Crystal record: HgZn3TeSe3 (Cm)

HgZn3TeSe3 was derived from HgZn3S4 (Cm; itself made from ZnS by substitution) by replacing S by Se, then replacing 25% of the Se by Te in an ordered pattern.

Method
We optimised the atoms and lattice with plane-wave r2SCAN in VASP, keeping the symmetry. For comparison we relaxed it with PBEsol (VASP) and the machine-learned potential PET-MAD-S 1.6.

Computing times, on virtual CPUs of a shared server
Method | k-points | One run
r2SCAN (VASP) | 7×4×7 | not given
r2SCAN (GPAW) | 7×4×7 | 9.5 min on 8 CPUs
PBEsol (VASP) | 7×4×7 | not given
PET-MAD-S 1.6 | n/a | under 1 s on 1 CPU
One run is the wall time to compute the 8-atom cell from scratch, at fixed geometry with those k-points, plus any analysis of its bands, orbitals and charges, which differs between methods.

Spin-orbit coupling is left out of the properties listed below, though the crystal holds Hg and Te.

Structure
The crystal is monoclinic (Cm). Its primitive cell in JSON:
{"lattice_angstrom": [[0.0, 4.1634, 0.0], [-3.4098, 0.0, 6.3774], [4.3643, -2.0817, 6.3574]], "species": ["Te", "Se", "Se", "Se", "Zn", "Zn", "Zn", "Hg"], "fractional": [[0.6976, 0.9704, 0.3951], [0.4412, 0.8768, 0.8823], [0.1849, 0.4751, 0.3698], [0.9237, 0.4273, 0.8475], [0.2612, 0.0868, 0.5225], [0.9991, 0.665, 0.9981], [0.7448, 0.5714, 0.4895], [0.4976, 0.1773, 0.9953]]}

Properties
Property | r2SCAN | PBEsol | PET-MAD-S 1.6
Band gap (eV) | 0.86 | 0.37 | n/a
Formation energy (eV/atom) | −0.600 | −0.459 | −0.626
Volume per atom (Å³) | 25.77 | 25.29 | 25.81
Bulk modulus (GPa) | n/a | n/a | 53

In r2SCAN the gap is direct; the valence edge is mainly Se p and Te p; the conduction edge is mainly Zn s, Se s and Hg s.

Stability
At 0 K, PET-MAD-S 1.6 finds no imaginary vibration in a supercell of 16 atoms. Its r2SCAN energy of mixing from HgZn3Se4 and HgZn3Te4 in the Cm structure is +16 meV/atom.